Ag3Cu3Pt (Cmcm)

This crystal was modelled from Ag3Cu4 (I4/mmm) by replacing 25% of the Cu by Pt in an ordered pattern.

Structure relaxed by r2SCAN in the program VASP. Relaxed separately: PBEsol (VASP) and the machine-learned potential MACE-MPA-0.

Computing times, on virtual CPUs of a shared Intel Xeon server
Method | k-points | One run
r2SCAN (VASP) | 8×8×8 | 6.8 min on 16 CPUs
PBEsol (VASP) | 8×8×8 | 3.6 min on 8 CPUs
MACE-MPA-0 | n/a | under 1 s on 1 CPU
One run is the wall time to compute the 14-atom cell from scratch, at fixed geometry with those k-points, plus any analysis of its bands, orbitals and charges, which differs between methods.

In a related crystal, the density of states within 0.4 eV of E_F still moved on a denser k-mesh. The density of states is a broadened average over interpolated bands, and can be 20% or more from the value at the Fermi level itself.

{"space_group": "Cmcm (No. 63)", "abc_angstrom": [3.962, 26.001, 3.955], "angles": [90, 90, 90], "sites": [["Pt", "4c", 0, 0.5902, 0.25], ["Cu", "4c", 0, 0.0908, 0.75], ["Cu", "4c", 0, 0.4717, 0.25], ["Cu", "4c", 0, 0.0286, 0.25], ["Ag", "4c", 0, 0.7494, 0.25], ["Ag", "4c", 0, 0.3326, 0.25], ["Ag", "4c", 0, 0.167, 0.25]]}

Formation energy (eV/atom): r2SCAN gives −0.030, PBEsol gives −0.017, MACE-MPA-0 gives −0.022
Volume per atom (Å³): r2SCAN gives 14.55, PBEsol gives 14.16, MACE-MPA-0 gives 15.15
Bulk modulus (GPa): MACE-MPA-0 gives 110
Density of states within 0.4 eV of E_F (states/eV per atom): r2SCAN gives 0.28, PBEsol gives 0.30

It has no band gap in r2SCAN.

At 0 K, MACE-MPA-0 finds no imaginary vibration in a supercell of 56 atoms. Its r2SCAN energy of mixing from Ag3Cu4 and Ag3Pt4 in the I4/mmm structure is −70 meV/atom.